Relaxed structures: UFeSi

In UFeSi, one Fe atom in 8 was replaced by Co or Zn. All runs used one cell of 24 atoms, in which the atoms and the lattice relaxed.

UFeSi (Pnma), relaxed in PBEsol:
{"group": "Pnma", "cell": {"a": 7.223, "b": 3.833, "c": 6.398}, "sites": [["Fe", "4c", 0.1222, 0.75, 0.9306], ["Si", "4c", 0.1991, 0.25, 0.1127], ["U", "4c", 0.0111, 0.25, 0.6565]]}

Co substituting for Fe in UFeSi (Pnma), 1 in 8, spin-polarized, relaxed in PBEsol:
24
Lattice="-0.0236 3.877 6.362 -0.0236 -3.877 6.362 7.1927 -3.877 -0.0269" pbc="T T T"
U 7.091 -4.726 2.153
Si 4.964 -2.908 2.456
Fe 2.627 -2.908 2.868
Fe 4.466 -0.968 3.549
Si 2.155 -0.915 3.916
U 0.043 0.969 4.16
U 3.676 -2.908 5.322
U 3.645 0.969 5.43
Si 5.747 -4.854 5.589
Si 5.747 -0.961 5.589
Fe 0.87 -0.96 5.96
Fe 0.87 2.899 5.96
Fe 6.319 -6.785 6.73
Fe 6.259 -2.908 6.747
Si 1.458 -2.908 7.055
Si 1.365 0.969 7.153
U 3.501 -4.9 7.306
U 3.501 -0.915 7.306
U 7.067 -4.966 8.515
Si 5.011 -2.908 8.77
Co 2.714 -2.908 9.094
Fe 4.442 -0.97 9.91
Si 2.131 -1.024 10.278
U 0.076 0.969 10.548
